Tetragonal MnAg3 from first principles

This crystal was derived from MnPt3 (Pm-3m) by replacing Pt by Ag.

Method
The geometry is from PBEsol (VASP, 500 eV cutoff) under symmetry constraints. Single-point runs followed with r2SCAN (VASP). Values from the machine-learned potential PET-OMat-S follow a separate relaxation.

Computing times, on virtual CPUs of a shared Intel Xeon server
Method | k-points | One run
PBEsol (VASP) | 10×10×5 | not given
r2SCAN (VASP) | 10×10×5 | not given
PET-OMat-S | n/a | under 1 s on 1 CPU
PBEsol+DMFT (w2dynamics) | 10×10×10 | 5.4 min on 8 CPUs
One run is the wall time to compute the 8-atom cell from scratch, at fixed geometry with those k-points, plus any analysis of its bands, orbitals and charges, which differs between methods. DMFT's k-points and times are for primitive cells, which can have fewer atoms, and one run covers its bands and all the iterations of its loop.

The relaxed crystal lies within 0.1 Å of the higher symmetry Pm-3m. In a test of crystals so near a higher symmetry, about one in twenty had stopped over 1 meV per atom short of its minimum. The formation energy's elemental references include antiferromagnetic fcc Mn. The density of states is a broadened average over interpolated bands, and can be 20% or more from the value at the Fermi level itself. Bulk MnAg3 was computed with one antiparallel order, which can lower its symmetry. At its relaxed geometry under PBEsol, the parallel order ends about 80 meV per magnetic atom higher, and no other order was tried. The k-mesh alone can make changes of about 3% in the density of states, so its trend here is hardly resolved.

Structure
data_MnAg3
_symmetry_space_group_name_H-M 'P4/mmm'
_symmetry_Int_Tables_number 123
_cell_length_a 4.003
_cell_length_b 4.003
_cell_length_c 4.06
_cell_angle_alpha 90
_cell_angle_beta 90
_cell_angle_gamma 90
loop_
_atom_site_label
_atom_site_fract_x
_atom_site_fract_y
_atom_site_fract_z
Mn1 0 0 0
Ag1 0 0.5 0.5
Ag2 0.5 0.5 0

Properties
Formation energy (eV/atom): PBEsol gives 0.215, PET-OMat-S gives 0.160
Volume per atom (Å³): PBEsol gives 16.26, PET-OMat-S gives 17.37
Bulk modulus (GPa): PET-OMat-S gives 87
Density of states within 0.4 eV of E_F (states/eV per atom): PBEsol gives 0.58, r2SCAN gives 0.40

It has no band gap in PBEsol, and the states at the Fermi level are mainly Mn d and Ag d. Dynamical mean-field theory (PBEsol+DMFT in w2dynamics; U = 6 eV and J = 0.76 eV on Mn d) describes the paramagnet at 600 K. Such results depend on U and J. The paramagnet is a metal whose carriers scatter strongly off the large moments of Mn, so no mass enhancement is given. It has unscreened d moments of up to 3.8 μB.

Stability
At 0 K, PET-OMat-S finds no imaginary vibration in a supercell of 32 atoms. In PBEsol it is unstable against its elements.